Orthorhombic TaW3Ni2 from first principles

This crystal was built from TaW3Ag2 (Cmmm; itself made from W by substitution) by replacing Ag by Cu, then replacing Cu by Ni.

Method
r2SCAN: meta-GGA DFT (our DFT code), gave the structure
PBEsol: plane-wave DFT (our DFT code), relaxed for itself
MACE-MPA-0: machine-learned potential, relaxed for itself
optPBE-vdW: plane-wave DFT (VASP), relaxed for itself

Computing times, on virtual CPUs of a shared AMD EPYC server
Method | k-points | One run
r2SCAN (our DFT code) | 14×14×3 | 75 s on 1 CPU
PBEsol (our DFT code) | 14×14×3 | 46 s on 1 CPU
optPBE-vdW (VASP) | 14×14×3 | not given
r2SCAN+rVV10 (our DFT code) | 14×14×3 | 51 s on 1 CPU
MACE-MPA-0 | n/a | under 1 s on 1 CPU
One run is the wall time to compute the 6-atom cell from scratch, at fixed geometry with those k-points, plus any analysis of its bands, orbitals and charges, which differs between methods.

The properties listed below are for a state with no moment on Ni. optPBE-vdW is a nonlocal van der Waals functional whose exchange was fitted to molecular dimers. The density of states is a broadened average over interpolated bands, and can be 20% or more from the value at the Fermi level itself.

Structure
The crystal is orthorhombic (Cmmm). Its primitive cell in fractional coordinates:
a, b, c = 2.691, 2.691, 12.266 Å; α, β, γ = 90°, 90°, 103.44°
Ni 0.5 0.5 0.1617
Ni 0.5 0.5 0.8383
Ta 0 0 0
W 0 0 0.3167
W 0.5 0.5 0.5
W 0 0 0.6833

Properties
Property | Method and value
Formation energy (eV/atom) | r2SCAN gives 0.046, PBEsol gives 0.007, MACE-MPA-0 gives 0.021, optPBE-vdW gives 0.014
Volume per atom (Å³) | r2SCAN gives 14.39, PBEsol gives 14.22, MACE-MPA-0 gives 14.57, optPBE-vdW gives 14.82
Bulk modulus (GPa) | r2SCAN gives 268, PBEsol gives 273, MACE-MPA-0 gives 262
Density of states at E_F (states/eV per atom) | r2SCAN gives 0.64, PBEsol gives 0.66, optPBE-vdW gives 0.70
Shear modulus (GPa) | r2SCAN gives 102, PBEsol gives 101, MACE-MPA-0 gives 86
Debye temperature from elasticity (K) | r2SCAN gives 343, PBEsol gives 340, MACE-MPA-0 gives 316
Highest phonon at Γ (cm⁻¹) | PBEsol gives 245, MACE-MPA-0 gives 187

It has no band gap in r2SCAN, and the states at the Fermi level are mainly W d and Ni d.

Stability
At 0 K, PBEsol finds no imaginary vibration at the zone centre. In r2SCAN it is unstable against its elements.